Computed properties of InAl5P3Bi3 (P3m1)

This crystal was modelled from InAl5P3Sb3 (P3m1; itself made from AlP by substitution) by replacing Sb by Bi.

Method
r2SCAN: meta-GGA DFT (our DFT code), gave the structure
PBEsol: plane-wave DFT (our DFT code), relaxed for itself
PET-MAD-S 1.6: machine-learned potential, relaxed for itself

Computing times, on virtual CPUs of a shared AMD EPYC server
Method | k-points | One run
r2SCAN (our DFT code) | 9×9×2 | 94 s on 1 CPU
r2SCAN (GPAW) | 9×9×2 | not given
PBEsol (our DFT code) | 9×9×2 | 50 s on 1 CPU
LAK (VASP) | 9×9×2 | not given
HISS (our DFT code) | 5×5×1 | 81 s on 2 CPUs
HSE06 (our DFT code) | 5×5×1 | 70 s on 2 CPUs
PET-MAD-S 1.6 | n/a | under 1 s on 1 CPU
One run is the wall time to compute the 12-atom cell from scratch, at fixed geometry with those k-points, plus any analysis of its bands, orbitals and charges, which differs between methods.

The formation energy's elemental references include orthorhombic P.

Properties
Property | r2SCAN | PBEsol | PET-MAD-S 1.6
Formation energy (eV/atom) | −0.196 | −0.073 | −0.194
Volume per atom (Å³) | 26.71 | 26.41 | 26.74
Bulk modulus (GPa) | n/a | 53 | 56
Shear modulus (GPa) | n/a | 22 | 27
Debye temperature from elasticity (K) | n/a | 233 | 257
Highest TO phonon at Γ (cm⁻¹) | 427 | 412 | 413

It has no band gap in r2SCAN.

Stability
At 0 K, r2SCAN finds a vibration that is very soft or unstable.

Structure
The crystal is trigonal, P3m1 (No. 156), with a = 4.200 Å, c = 20.973 Å. Its sites are Al 1b (1/3, 2/3, 0.1832), 1c (2/3, 1/3, 0.3270), 1a (0, 0, 0.5089), 1b (1/3, 2/3, 0.6532), 1c (2/3, 1/3, 0.8351); P 1c (2/3, 1/3, 0.2135), 1b (1/3, 2/3, 0.5399), 1a (0, 0, 0.8657); In 1a (0, 0, 0.9874); Bi 1b (1/3, 2/3, 0.0526), 1a (0, 0, 0.3786), 1c (2/3, 1/3, 0.7049).